Relaxed structures: Sn2PtS6

In Sn2PtS6, one S atom in 24 (site 1 of 3) was replaced by N, Cl or As. All runs used one cell of 36 atoms, in which the atoms and the lattice relaxed.

N substituting for S (site 1 of 3) in Sn2PtS6 (P-3m1), 1 in 24, spin-polarized, relaxed in PBE+D3(BJ) (VASP):
{"group": "P3m1", "cell": {"a": 7.23, "c": 16.347}, "sites": [["N", "1a", 0, 0, 0.0455], ["Pt", "1b", "1/3", "2/3", 0.0029], ["Pt", "3d", 0.324, 0.162, 0.0042], ["S", "1a", 0, 0, 0.4123], ["S", "1a", 0, 0, 0.7701], ["S", "1c", "2/3", "1/3", 0.2295], ["S", "1c", "2/3", "1/3", 0.5869], ["S", "1c", "2/3", "1/3", 0.9384], ["S", "3d", 0.0022, 0.5011, 0.0764], ["S", "3d", 0.0035, 0.5018, 0.4108], ["S", "3d", 0.1642, 0.3283, 0.2278], ["S", "3d", 0.167, 0.3341, 0.5874], ["S", "3d", 0.1672, 0.3344, 0.9301], ["S", "3d", 0.5006, 0.0012, 0.7703], ["Sn", "1b", "1/3", "2/3", 0.3165], ["Sn", "1b", "1/3", "2/3", 0.6794], ["Sn", "3d", 0.3331, 0.1666, 0.3207], ["Sn", "3d", 0.3333, 0.1667, 0.6785]]}

Cl substituting for S (site 1 of 3) in Sn2PtS6 (P-3m1), 1 in 24, relaxed in PBE+D3(BJ) (VASP):
{"group": "P3m1", "cell": {"a": 7.282, "c": 16.422}, "sites": [["Cl", "1a", 0, 0, 0.0744], ["Pt", "1b", "1/3", "2/3", 0.9968], ["Pt", "3d", 0.3431, 0.1715, 0.9945], ["S", "1a", 0, 0, 0.4135], ["S", "1a", 0, 0, 0.7703], ["S", "1c", "2/3", "1/3", 0.2325], ["S", "1c", "2/3", "1/3", 0.5895], ["S", "1c", "2/3", "1/3", 0.9229], ["S", "3d", 0.1662, 0.3323, 0.5897], ["S", "3d", 0.1662, 0.3324, 0.2328], ["S", "3d", 0.1673, 0.3346, 0.9246], ["S", "3d", 0.5007, 0.0014, 0.0683], ["S", "3d", 0.5014, 0.0028, 0.4142], ["S", "3d", 0.5022, 0.0044, 0.7712], ["Sn", "1b", "1/3", "2/3", 0.3242], ["Sn", "1b", "1/3", "2/3", 0.681], ["Sn", "3d", 0.3333, 0.1667, 0.6796], ["Sn", "3d", 0.3336, 0.1668, 0.3234]]}

As substituting for S (site 1 of 3) in Sn2PtS6 (P-3m1), 1 in 24, spin-polarized, relaxed in PBE+D3(BJ) (VASP):
{"group": "P3m1", "cell": {"a": 7.314, "c": 16.089}, "sites": [["As", "1a", 0, 0, 0.0823], ["Pt", "1b", "1/3", "2/3", 0.0046], ["Pt", "3d", 0.3381, 0.169, 0.0044], ["S", "1a", 0, 0, 0.4093], ["S", "1a", 0, 0, 0.7716], ["S", "1c", "2/3", "1/3", 0.2258], ["S", "1c", "2/3", "1/3", 0.5874], ["S", "1c", "2/3", "1/3", 0.9206], ["S", "3d", 0.0024, 0.5012, 0.7707], ["S", "3d", 0.1649, 0.3297, 0.2243], ["S", "3d", 0.165, 0.33, 0.9339], ["S", "3d", 0.1654, 0.3308, 0.5866], ["S", "3d", 0.5, 0.0001, 0.4092], ["S", "3d", 0.5014, 0.0028, 0.0751], ["Sn", "1b", "1/3", "2/3", 0.3168], ["Sn", "1b", "1/3", "2/3", 0.6774], ["Sn", "3d", 0.3334, 0.1667, 0.6797], ["Sn", "3d", 0.3335, 0.1667, 0.3176]]}
